Relaxed structures: BaAg2Sn3

In BaAg2Sn3, every Sn atom was replaced by Ga or Ge. Each began in the structure of BaAg2Sn3, and the atoms and the lattice relaxed within its symmetry.

BaAg2Sn3 (P6/mmm), relaxed in r2SCAN+SOC:
{"group": "P6/mmm", "cell": {"a": 6.41, "c": 4.552}, "sites": [["Ag", "2c", "1/3", "2/3", 0], ["Ba", "1a", 0, 0, 0], ["Sn", "3g", 0, 0.5, 0.5]]}

BaAg2Sn3 (P6/mmm), relaxed in HSE06:
{"group": "P6/mmm", "cell": {"a": 6.317, "c": 4.7}, "sites": [["Ag", "2c", "1/3", "2/3", 0], ["Ba", "1a", 0, 0, 0], ["Sn", "3g", 0, 0.5, 0.5]]}

BaAg2Ga3 (P6/mmm), relaxed in r2SCAN+SOC:
{"group": "P6/mmm", "cell": {"a": 5.769, "c": 4.461}, "sites": [["Ag", "2c", "1/3", "2/3", 0], ["Ba", "1a", 0, 0, 0], ["Ga", "3g", 0, 0.5, 0.5]]}

BaAg2Ga3 (P6/mmm), relaxed in HSE06:
{"group": "P6/mmm", "cell": {"a": 5.771, "c": 4.546}, "sites": [["Ag", "2c", "1/3", "2/3", 0], ["Ba", "1a", 0, 0, 0], ["Ga", "3g", 0, 0.5, 0.5]]}

BaAg2Ge3 (P6/mmm), relaxed in PBEsol:
{"group": "P6/mmm", "cell": {"a": 5.887, "c": 4.317}, "sites": [["Ag", "2c", "1/3", "2/3", 0], ["Ba", "1a", 0, 0, 0], ["Ge", "3g", 0, 0.5, 0.5]]}

BaAg2Ge3 (P6/mmm), relaxed in r2SCAN+SOC:
{"group": "P6/mmm", "cell": {"a": 5.954, "c": 4.361}, "sites": [["Ag", "2c", "1/3", "2/3", 0], ["Ba", "1a", 0, 0, 0], ["Ge", "3g", 0, 0.5, 0.5]]}

BaAg2Ge3 (P6/mmm), relaxed in HSE06:
{"group": "P6/mmm", "cell": {"a": 5.857, "c": 4.507}, "sites": [["Ag", "2c", "1/3", "2/3", 0], ["Ba", "1a", 0, 0, 0], ["Ge", "3g", 0, 0.5, 0.5]]}

BaAg2Ge3 (P6/mmm), held on the lattice of BaAg2Sn3, relaxed in r2SCAN:
{"group": "P6/mmm", "cell": {"a": 6.416, "c": 4.55}, "sites": [["Ag", "2c", "1/3", "2/3", 0], ["Ba", "1a", 0, 0, 0], ["Ge", "3g", 0, 0.5, 0.5]]}

BaAg2Ge3 (P6/mmm), held on the lattice of BaAg2Sn3, relaxed in PBEsol:
{"group": "P6/mmm", "cell": {"a": 6.346, "c": 4.493}, "sites": [["Ag", "2c", "1/3", "2/3", 0], ["Ba", "1a", 0, 0, 0], ["Ge", "3g", 0, 0.5, 0.5]]}

BaAg2Ge3 (P6/mmm), held on the lattice of BaAg2Sn3, relaxed in r2SCAN+SOC:
{"group": "P6/mmm", "cell": {"a": 6.41, "c": 4.552}, "sites": [["Ag", "2c", "1/3", "2/3", 0], ["Ba", "1a", 0, 0, 0], ["Ge", "3g", 0, 0.5, 0.5]]}

BaAg2Ge3 (P6/mmm), held on the lattice of BaAg2Sn3, relaxed in HSE06:
{"group": "P6/mmm", "cell": {"a": 6.317, "c": 4.7}, "sites": [["Ag", "2c", "1/3", "2/3", 0], ["Ba", "1a", 0, 0, 0], ["Ge", "3g", 0, 0.5, 0.5]]}
